Relaxed structures: Ba2MgRuO6

In Ba2MgRuO6, one Mg atom in 4 was replaced by Fe, Zn or Sn. All runs used one cell of 40 atoms, in which the atoms and the lattice relaxed.

Ba2MgRuO6 (Fm-3m), spin-polarized, not the ground state, relaxed in r2SCAN:
{"group": "Fm-3m", "cell": {"a": 8.056}, "sites": [["Ba", "8c", 0.25, 0.25, 0.25], ["Mg", "4a", 0, 0, 0], ["O", "24e", 0, 0, 0.2607], ["Ru", "4b", 0, 0, 0.5]]}

Ba2MgRuO6 (Fm-3m), spin-polarized, not the ground state, relaxed in PBEsol:
{"group": "Fm-3m", "cell": {"a": 8.002}, "sites": [["Ba", "8c", 0.25, 0.25, 0.25], ["Mg", "4a", 0, 0, 0], ["O", "24e", 0, 0, 0.2602], ["Ru", "4b", 0, 0, 0.5]]}

Ba2MgRuO6 (Fm-3m), spin-polarized, not the ground state, relaxed in r2SCAN+rVV10:
{"group": "Fm-3m", "cell": {"a": 8.025}, "sites": [["Ba", "8c", 0.25, 0.25, 0.25], ["Mg", "4a", 0, 0, 0], ["O", "24e", 0, 0, 0.2602], ["Ru", "4b", 0, 0, 0.5]]}

Ba2MgRuO6 (Fm-3m), spin-polarized, not the ground state, relaxed in HSE06:
{"group": "Fm-3m", "cell": {"a": 8.032}, "sites": [["Ba", "8c", 0.25, 0.25, 0.25], ["Mg", "4a", 0, 0, 0], ["O", "24e", 0, 0, 0.2622], ["Ru", "4b", 0, 0, 0.5]]}

Fe substituting for Mg in Ba2MgRuO6 (Fm-3m), 1 in 4, spin-polarized, not the ground state, relaxed in r2SCAN:
{"group": "Pm-3m", "cell": {"a": 8.051}, "sites": [["Ba", "8g", 0.2497, 0.2497, 0.2497], ["Fe", "1a", 0, 0, 0], ["Mg", "3c", 0, 0.5, 0.5], ["O", "6e", 0, 0, 0.2527], ["O", "6f", 0.26, 0.5, 0.5], ["O", "12h", 0, 0.2383, 0.5], ["Ru", "1b", 0.5, 0.5, 0.5], ["Ru", "3d", 0, 0, 0.5]]}

Fe substituting for Mg in Ba2MgRuO6 (Fm-3m), 1 in 4, spin-polarized, not the ground state, relaxed in PBEsol:
{"group": "Pm-3m", "cell": {"a": 7.986}, "sites": [["Ba", "8g", 0.2502, 0.2502, 0.2502], ["Fe", "1a", 0, 0, 0], ["Mg", "3c", 0, 0.5, 0.5], ["O", "6e", 0, 0, 0.2523], ["O", "6f", 0.2593, 0.5, 0.5], ["O", "12h", 0, 0.2396, 0.5], ["Ru", "1b", 0.5, 0.5, 0.5], ["Ru", "3d", 0, 0, 0.5]]}

Fe substituting for Mg in Ba2MgRuO6 (Fm-3m), 1 in 4, spin-polarized, not the ground state, relaxed in r2SCAN+rVV10:
{"group": "Pm-3m", "cell": {"a": 8.021}, "sites": [["Ba", "8g", 0.2498, 0.2498, 0.2498], ["Fe", "1a", 0, 0, 0], ["Mg", "3c", 0, 0.5, 0.5], ["O", "6e", 0, 0, 0.2525], ["O", "6f", 0.2595, 0.5, 0.5], ["O", "12h", 0, 0.2389, 0.5], ["Ru", "1b", 0.5, 0.5, 0.5], ["Ru", "3d", 0, 0, 0.5]]}

Fe substituting for Mg in Ba2MgRuO6 (Fm-3m), 1 in 4, spin-polarized, not the ground state, relaxed in HSE06:
{"group": "Pm-3m", "cell": {"a": 8.029}, "sites": [["Ba", "8g", 0.2515, 0.2515, 0.2515], ["Fe", "1a", 0, 0, 0], ["Mg", "3c", 0, 0.5, 0.5], ["O", "6e", 0, 0, 0.2542], ["O", "6f", 0.2566, 0.5, 0.5], ["O", "12h", 0, 0.234, 0.5], ["Ru", "1b", 0.5, 0.5, 0.5], ["Ru", "3d", 0, 0, 0.5]]}

Zn substituting for Mg in Ba2MgRuO6 (Fm-3m), 1 in 4, spin-polarized, not the ground state, relaxed in r2SCAN:
{"group": "Pm-3m", "cell": {"a": 8.059}, "sites": [["Ba", "8g", 0.2495, 0.2495, 0.2495], ["Mg", "3c", 0, 0.5, 0.5], ["O", "6e", 0, 0, 0.2608], ["O", "6f", 0.2609, 0.5, 0.5], ["O", "12h", 0, 0.2392, 0.5], ["Ru", "1b", 0.5, 0.5, 0.5], ["Ru", "3d", 0, 0, 0.5], ["Zn", "1a", 0, 0, 0]]}

Zn substituting for Mg in Ba2MgRuO6 (Fm-3m), 1 in 4, spin-polarized, not the ground state, relaxed in PBEsol:
{"group": "Pm-3m", "cell": {"a": 8.005}, "sites": [["Ba", "8g", 0.2495, 0.2495, 0.2495], ["Mg", "3c", 0, 0.5, 0.5], ["O", "6e", 0, 0, 0.2602], ["O", "6f", 0.2603, 0.5, 0.5], ["O", "12h", 0, 0.2398, 0.5], ["Ru", "1b", 0.5, 0.5, 0.5], ["Ru", "3d", 0, 0, 0.5], ["Zn", "1a", 0, 0, 0]]}

Zn substituting for Mg in Ba2MgRuO6 (Fm-3m), 1 in 4, spin-polarized, not the ground state, relaxed in r2SCAN+rVV10:
{"group": "Pm-3m", "cell": {"a": 8.028}, "sites": [["Ba", "8g", 0.2495, 0.2495, 0.2495], ["Mg", "3c", 0, 0.5, 0.5], ["O", "6e", 0, 0, 0.2604], ["O", "6f", 0.2604, 0.5, 0.5], ["O", "12h", 0, 0.2397, 0.5], ["Ru", "1b", 0.5, 0.5, 0.5], ["Ru", "3d", 0, 0, 0.5], ["Zn", "1a", 0, 0, 0]]}

Sn substituting for Mg in Ba2MgRuO6 (Fm-3m), 1 in 4, spin-polarized, not the ground state, relaxed in r2SCAN:
{"group": "Pm-3m", "cell": {"a": 8.088}, "sites": [["Ba", "8g", 0.2535, 0.2535, 0.2535], ["Mg", "3c", 0, 0.5, 0.5], ["O", "6e", 0, 0, 0.2532], ["O", "6f", 0.2593, 0.5, 0.5], ["O", "12h", 0, 0.2378, 0.5], ["Ru", "1b", 0.5, 0.5, 0.5], ["Ru", "3d", 0, 0, 0.5], ["Sn", "1a", 0, 0, 0]]}

Sn substituting for Mg in Ba2MgRuO6 (Fm-3m), 1 in 4, spin-polarized, not the ground state, relaxed in PBEsol:
{"group": "Pm-3m", "cell": {"a": 8.039}, "sites": [["Ba", "8g", 0.2538, 0.2538, 0.2538], ["Mg", "3c", 0, 0.5, 0.5], ["O", "6e", 0, 0, 0.254], ["O", "6f", 0.2593, 0.5, 0.5], ["O", "12h", 0, 0.2388, 0.5], ["Ru", "1b", 0.5, 0.5, 0.5], ["Ru", "3d", 0, 0, 0.5], ["Sn", "1a", 0, 0, 0]]}

Sn substituting for Mg in Ba2MgRuO6 (Fm-3m), 1 in 4, spin-polarized, not the ground state, relaxed in r2SCAN+rVV10:
{"group": "Pm-3m", "cell": {"a": 8.058}, "sites": [["Ba", "8g", 0.2535, 0.2535, 0.2535], ["Mg", "3c", 0, 0.5, 0.5], ["O", "6e", 0, 0, 0.2532], ["O", "6f", 0.2589, 0.5, 0.5], ["O", "12h", 0, 0.2384, 0.5], ["Ru", "1b", 0.5, 0.5, 0.5], ["Ru", "3d", 0, 0, 0.5], ["Sn", "1a", 0, 0, 0]]}

Sn substituting for Mg in Ba2MgRuO6 (Fm-3m), 1 in 4, spin-polarized, not the ground state, relaxed in HSE06:
{"group": "Pm-3m", "cell": {"a": 8.064}, "sites": [["Ba", "8g", 0.2546, 0.2546, 0.2546], ["Mg", "3c", 0, 0.5, 0.5], ["O", "6e", 0, 0, 0.254], ["O", "6f", 0.2582, 0.5, 0.5], ["O", "12h", 0, 0.2349, 0.5], ["Ru", "1b", 0.5, 0.5, 0.5], ["Ru", "3d", 0, 0, 0.5], ["Sn", "1a", 0, 0, 0]]}
